Relaxed structures: LaYO3

In LaYO3, one O atom in 24 (4-fold site) was replaced by H or As. All runs used one cell of 40 atoms, in which the atoms and the lattice relaxed.

H substituting for O (4-fold site) in LaYO3 (Pnma), 1 in 24, spin-polarized, relaxed in HSE06:
40
Lattice="-6.0598 -0.0174 -5.8885 6.005 0.0399 -5.8323 -0.0408 -8.6441 0.0165" pbc="T T T"
Y -0.078 -8.548 -11.607
O 0.253 -2.039 -10.945
O -1.372 -7.767 -9.967
O -1.187 -4.625 -9.867
La 0.218 -6.252 -8.881
Y 2.874 -0.056 -8.775
Y -3.027 -8.589 -8.731
La -0.395 -2.406 -8.679
H 2.91 -6.395 -8.252
O -3.506 -6.461 -7.986
O 1.065 -4.169 -7.751
O 1.251 -1.086 -7.597
O 4.187 -3.459 -7.067
O -1.785 -0.747 -7.067
O -1.91 -3.838 -6.982
O 4.097 -0.314 -6.902
O -0.53 -6.543 -6.617
La -3.354 -2.237 -6.065
Y 0.03 -0.017 -6.003
La 3.188 -6.643 -5.801
Y -0.014 -4.39 -5.801
La 2.76 -2.001 -5.835
La -2.8 -6.393 -5.728
O 0.402 -2.28 -5.099
O -4.205 -4.754 -4.801
O 1.797 -8.228 -4.685
O 1.747 -5.133 -4.659
O -4.352 -7.84 -4.562
O -1.272 -5.068 -4.102
O -1.168 -8.27 -4.03
O -2.647 -2.143 -3.79
O 3.31 -2.113 -3.567
La 0.171 -6.645 -3.008
Y -2.977 -4.163 -2.999
Y 2.899 -4.362 -2.924
La -0.242 -1.952 -2.897
O 1.19 -3.522 -1.767
O 1.166 -0.44 -1.742
O -0.425 -6.388 -0.738
Y -0.068 -4.251 -0.076

H substituting for O (4-fold site) in LaYO3 (Pnma), 1 in 24, spin-polarized, relaxed in PBEsol:
40
Lattice="-6.0351 -0.0258 -5.8719 5.9722 0.0327 -5.8071 -0.0417 -8.5822 0.0051" pbc="T T T"
Y -0.076 -8.495 -11.578
O 0.238 -2.033 -10.909
O -1.377 -7.712 -9.952
O -1.193 -4.6 -9.842
La 0.212 -6.217 -8.855
Y 2.856 -0.057 -8.754
Y -3.012 -8.544 -8.708
La -0.397 -2.4 -8.649
H 2.808 -6.384 -8.212
O -3.491 -6.432 -7.965
O 1.05 -4.152 -7.725
O 1.252 -1.086 -7.567
O 4.174 -3.412 -7.055
O -1.765 -0.788 -7.058
O -1.916 -3.856 -6.952
O 4.068 -0.288 -6.878
O -0.514 -6.512 -6.601
La -3.35 -2.252 -6.042
Y 0.019 -0.038 -5.979
La 3.181 -6.602 -5.779
Y -0.013 -4.366 -5.777
La 2.747 -1.969 -5.808
La -2.78 -6.332 -5.72
O 0.397 -2.272 -5.085
O -4.18 -4.691 -4.802
O 1.809 -8.202 -4.7
O -4.337 -7.768 -4.565
O 1.716 -5.135 -4.627
O -1.276 -5.054 -4.091
O -1.157 -8.234 -4.027
O -2.641 -2.133 -3.789
O 3.292 -2.108 -3.544
La 0.182 -6.614 -3.006
Y -2.964 -4.14 -2.985
Y 2.877 -4.333 -2.921
La -0.256 -1.934 -2.887
O 1.184 -3.483 -1.763
O 1.148 -0.419 -1.753
O -0.426 -6.335 -0.747
Y -0.072 -4.217 -0.085

H substituting for O (4-fold site) in LaYO3 (Pnma), 1 in 24, spin-polarized, relaxed in r2SCAN:
40
Lattice="-6.0774 -0.0181 -5.9061 6.0286 0.038 -5.8561 -0.0401 -8.6336 0.0148" pbc="T T T"
Y -0.074 -8.544 -11.657
O 0.252 -2.049 -10.989
O -1.366 -7.775 -10.003
O -1.188 -4.635 -9.902
La 0.225 -6.259 -8.91
Y -3.035 -8.582 -8.767
Y 2.894 -0.05 -8.806
La -0.387 -2.392 -8.713
H 2.923 -6.393 -8.287
O -3.501 -6.456 -8.019
O 1.078 -4.148 -7.772
O 1.253 -1.065 -7.629
O 4.2 -3.483 -7.086
O -1.795 -0.734 -7.085
O -1.914 -3.832 -7.003
O 4.119 -0.334 -6.934
O -0.511 -6.53 -6.631
La -3.365 -2.229 -6.077
Y 0.031 -0.021 -6.013
La 2.768 -2.018 -5.862
La 3.206 -6.615 -5.822
La -2.798 -6.398 -5.751
Y -0.015 -4.377 -5.824
O 0.389 -2.26 -5.124
O -4.214 -4.755 -4.816
O 1.806 -8.202 -4.707
O 1.761 -5.101 -4.683
O -4.357 -7.85 -4.592
O -1.266 -5.048 -4.112
O -1.177 -8.25 -4.049
O -2.662 -2.14 -3.794
O 3.315 -2.115 -3.583
La 0.183 -6.629 -3.021
Y -2.988 -4.167 -3.008
Y 2.915 -4.352 -2.934
La -0.249 -1.96 -2.903
O 1.189 -3.529 -1.777
O 1.168 -0.441 -1.756
O -0.417 -6.391 -0.741
Y -0.062 -4.255 -0.072

H substituting for O (4-fold site) in LaYO3 (Pnma), 1 in 24, spin-polarized, relaxed in r2SCAN+D3(BJ)-ATM:
40
Lattice="-6.0666 -0.0182 -5.8948 6.0192 0.0379 -5.8463 -0.0402 -8.6036 0.0146" pbc="T T T"
Y -0.076 -8.517 -11.638
O 0.253 -2.047 -10.97
O -1.362 -7.749 -9.984
O -1.185 -4.62 -9.885
La 0.227 -6.242 -8.897
Y -3.031 -8.551 -8.754
Y 2.891 -0.046 -8.786
La -0.387 -2.381 -8.699
H 2.932 -6.374 -8.273
O -3.496 -6.433 -8.003
O 1.08 -4.131 -7.758
O 1.251 -1.059 -7.616
O 4.191 -3.484 -7.07
O -1.796 -0.721 -7.068
O -1.909 -3.813 -6.99
O 4.114 -0.341 -6.922
O -0.506 -6.504 -6.622
La -3.361 -2.214 -6.064
Y 0.034 -0.019 -6.001
La 2.76 -2.023 -5.854
La 3.202 -6.582 -5.816
Y -0.017 -4.359 -5.817
La -2.789 -6.386 -5.74
O 0.385 -2.246 -5.117
O -4.208 -4.748 -4.804
O 1.798 -8.161 -4.696
O 1.764 -5.069 -4.68
O -4.35 -7.829 -4.583
O -1.26 -5.029 -4.105
O -1.179 -8.219 -4.045
O -2.658 -2.134 -3.785
O 3.308 -2.107 -3.577
La 0.185 -6.605 -3.016
Y -2.983 -4.158 -3.003
Y 2.912 -4.334 -2.927
La -0.252 -1.956 -2.897
O 1.186 -3.519 -1.775
O 1.165 -0.44 -1.754
O -0.414 -6.373 -0.738
Y -0.058 -4.243 -0.07

As substituting for O (4-fold site) in LaYO3 (Pnma), 1 in 24, spin-polarized, relaxed in HSE06:
40
Lattice="-6.0657 0 -5.9627 5.9813 0 -5.8759 0 -8.9391 0" pbc="T T T"
O 0.239 -2.235 -11.044
O -1.358 -8.317 -10.13
O -1.358 -5.092 -10.13
La -0.507 -6.704 -8.691
La -0.37 -2.235 -8.685
O -3.004 -6.704 -8.186
As 2.418 -6.704 -8.161
O 1.22 -3.664 -7.604
O 1.22 -0.806 -7.604
O -1.72 -3.785 -7.238
O 4.249 -3.691 -7.183
O 4.249 -0.778 -7.183
O -1.72 -0.685 -7.238
O -0.508 -6.704 -6.444
La -3.412 -2.235 -6.118
La 2.749 -2.235 -6.064
Y -0.034 -4.389 -5.85
Y -0.034 -0.08 -5.85
La -2.84 -6.704 -5.68
La 3.273 -6.704 -5.434
O -4.022 -8.695 -5.094
O -4.022 -4.713 -5.094
O 0.353 -2.235 -5.103
O 1.7 -8.242 -4.604
O 1.7 -5.167 -4.604
O -1.259 -8.283 -4.102
O -1.259 -5.125 -4.102
O -2.56 -2.235 -3.931
O 3.293 -2.235 -3.693
La 0.124 -6.704 -3.113
Y -3.081 -4.189 -3.117
Y -3.081 -0.28 -3.117
Y 2.935 -4.365 -2.918
Y 2.935 -0.105 -2.918
La -0.276 -2.235 -2.774
O 1.206 -3.752 -1.766
O 1.206 -0.718 -1.766
O -0.205 -6.704 -0.721
Y 0.02 -4.456 -0.021
Y 0.02 -0.013 -0.021

As substituting for O (4-fold site) in LaYO3 (Pnma), 1 in 24, spin-polarized, relaxed in PBEsol:
40
Lattice="-6.0388 0 -5.9376 5.9767 0 -5.8735 0 -8.8241 0" pbc="T T T"
O 0.253 -2.206 -11.021
O -1.341 -8.22 -10.106
O -1.341 -5.016 -10.106
La -0.356 -2.206 -8.676
La -0.541 -6.618 -8.64
O -3.006 -6.618 -8.156
As 2.336 -6.618 -8.148
O 1.25 -3.611 -7.582
O 1.25 -0.801 -7.582
O -1.691 -3.745 -7.233
O 4.253 -3.66 -7.169
O 4.253 -0.752 -7.169
O -1.691 -0.667 -7.233
O -0.544 -6.618 -6.384
La -3.388 -2.206 -6.099
La 2.751 -2.206 -6.059
Y -6.017 -4.396 -5.95
Y -6.017 -0.016 -5.95
Y -0.016 -4.344 -5.84
Y -0.016 -0.068 -5.84
La -2.834 -6.618 -5.66
La 3.287 -6.618 -5.462
O -3.97 -8.618 -5.094
O -3.97 -4.618 -5.094
O 0.359 -2.206 -5.093
O 1.713 -8.126 -4.612
O 1.713 -5.11 -4.612
O -1.214 -8.213 -4.068
O -1.214 -5.023 -4.068
O -2.557 -2.206 -3.901
O 3.29 -2.206 -3.696
La 0.144 -6.618 -3.093
Y -3.049 -4.153 -3.106
Y -3.049 -0.259 -3.106
Y 2.921 -4.307 -2.925
Y 2.921 -0.105 -2.925
La -0.276 -2.206 -2.782
O 1.2 -3.704 -1.764
O 1.2 -0.708 -1.764
O -0.191 -6.618 -0.703

As substituting for O (4-fold site) in LaYO3 (Pnma), 1 in 24, spin-polarized, relaxed in r2SCAN:
40
Lattice="-6.0762 0 -5.9774 5.9988 0 -5.8978 0 -8.9288 0" pbc="T T T"
O 0.231 -2.232 -11.089
O -1.342 -8.318 -10.146
O -1.342 -5.075 -10.146
La -0.464 -6.697 -8.72
La -0.379 -2.232 -8.724
O -3.025 -6.697 -8.218
As 2.463 -6.697 -8.2
O 1.213 -3.668 -7.641
O 1.213 -0.796 -7.641
O -1.732 -3.79 -7.247
O 4.252 -3.692 -7.197
O 4.252 -0.772 -7.197
O -1.732 -0.675 -7.247
O -0.5 -6.697 -6.461
La -3.409 -2.232 -6.141
La 2.758 -2.232 -6.065
Y -0.032 -4.388 -5.869
Y -0.032 -0.076 -5.869
La -2.854 -6.697 -5.709
La 3.296 -6.697 -5.467
O -4.027 -8.69 -5.108
O -4.027 -4.703 -5.108
O 0.356 -2.232 -5.128
O 1.717 -8.238 -4.635
O 1.717 -5.156 -4.635
O -1.244 -8.29 -4.1
O -1.244 -5.103 -4.1
O -2.556 -2.232 -3.953
O 3.292 -2.232 -3.691
La 0.134 -6.697 -3.111
Y -3.089 -4.18 -3.12
Y -3.089 -0.285 -3.12
Y 2.942 -4.376 -2.925
Y 2.942 -0.089 -2.925
La -0.275 -2.232 -2.797
O 1.198 -3.763 -1.782
O 1.198 -0.701 -1.782
O -0.204 -6.697 -0.705
Y 0.015 -4.445 -0.018
Y 0.015 -0.019 -0.018

As substituting for O (4-fold site) in LaYO3 (Pnma), 1 in 24, spin-polarized, relaxed in r2SCAN+D3(BJ)-ATM:
40
Lattice="-6.064 0 -5.9658 5.9887 0 -5.8882 0 -8.8932 0" pbc="T T T"
O 0.228 -2.223 -11.072
O -1.331 -8.291 -10.12
O -1.331 -5.049 -10.12
La -0.441 -6.67 -8.709
La -0.383 -2.223 -8.714
O -3.029 -6.67 -8.203
As 2.468 -6.67 -8.183
O 1.205 -3.66 -7.635
O 1.205 -0.787 -7.635
O -1.733 -3.777 -7.228
O 4.241 -3.681 -7.181
O 4.241 -0.766 -7.181
O -1.733 -0.669 -7.228
O -0.49 -6.67 -6.453
La -3.4 -2.223 -6.133
La 2.751 -2.223 -6.045
Y -0.031 -4.375 -5.861
Y -0.031 -0.072 -5.861
La -2.842 -6.67 -5.696
La 3.297 -6.67 -5.46
O -4.019 -8.656 -5.098
O -4.019 -4.684 -5.098
O 0.357 -2.223 -5.122
O 1.721 -8.212 -4.636
O 1.721 -5.128 -4.636
O -1.243 -8.252 -4.093
O -1.243 -5.088 -4.093
O -2.542 -2.223 -3.952
O 3.284 -2.223 -3.681
La 0.138 -6.67 -3.095
Y -3.085 -4.161 -3.114
Y -3.085 -0.285 -3.114
Y 2.936 -4.366 -2.917
Y 2.936 -0.081 -2.917
La -0.274 -2.223 -2.796
O 1.189 -3.756 -1.784
O 1.189 -0.69 -1.784
O -0.205 -6.67 -0.694
Y 0.013 -4.426 -0.017
Y 0.013 -0.02 -0.017
